As2TeSeCl2 (P-1)

This crystal was built from AsSeCl (C2/m) by replacing 50% of the Se by Te in an ordered pattern.

Method
Our DFT code relaxed the cell in rVV10, with our DFT code's soft PAW datasets, plane waves to 420 eV, Gaussian smearing of 0.02 eV. That geometry also served for the hybrid HSE06+D3(BJ) (VASP). A copy was also relaxed with the machine-learned potential PET-OMat-S+D3(BJ).

Computing times, on virtual CPUs of a shared AMD EPYC server
Method | k-points | One run
rVV10 (our DFT code) | 5×5×4 | 2 min on 1 CPU
r2SCAN+D3(BJ) (our DFT code) | 5×5×4 | 68 s on 1 CPU
TASK (VASP) | 5×5×4 | not given
MN12-SX (VASP) | 3×3×3 | not given
HSE06+D3(BJ) (VASP) | 3×3×3 | not given
PET-OMat-S+D3(BJ) | n/a | under 1 s on 1 CPU
One run is the wall time to compute the 12-atom cell from scratch, at fixed geometry with those k-points, plus any analysis of its bands, orbitals and charges, which differs between methods.

Spin-orbit coupling is left out of the properties listed below, though the crystal holds Te. The geometry comes from the rVV10 functional, which tends to make lattice constants too large, by up to about 3%.

Properties
Property | rVV10 | HSE06+D3(BJ) | PET-OMat-S+D3(BJ)
Band gap (eV) | 0.84 | 1.36 | n/a
Formation energy (eV/atom) | −0.434 | n/a | −0.455
Volume per atom (Å³) | 26.92 | n/a | 25.61
Bulk modulus (GPa) | 28 | n/a | 23
Harmonic-mean hole mass (m_e) | 0.62 | n/a | n/a

In rVV10 the gap is indirect; the valence edge is mainly Te p, Se p and Cl p; the conduction edge is mainly As p. The hybrid HSE06+D3(BJ) in our DFT code has no result, as its relaxation didn't settle in 14 steps.

Stability
At 0 K, rVV10 finds no imaginary vibration at the zone centre.

Structure
The crystal is triclinic, P-1 (No. 2), with a = 6.708 Å, b = 7.712 Å, c = 7.720 Å, α = 60.2°, β = 70.2°, γ = 86.8°. Its sites are Cl 2i (0.243, 0.377, 0.763), 2i (0.225, 0.884, 0.267); As 2i (0.491, 0.235, 0.499), 2i (0.508, 0.252, 0.007); Te 2i (0.222, 0.381, 0.263); Se 2i (0.743, 0.114, 0.246). Te has 3 As at 2.78 to 2.79 Å.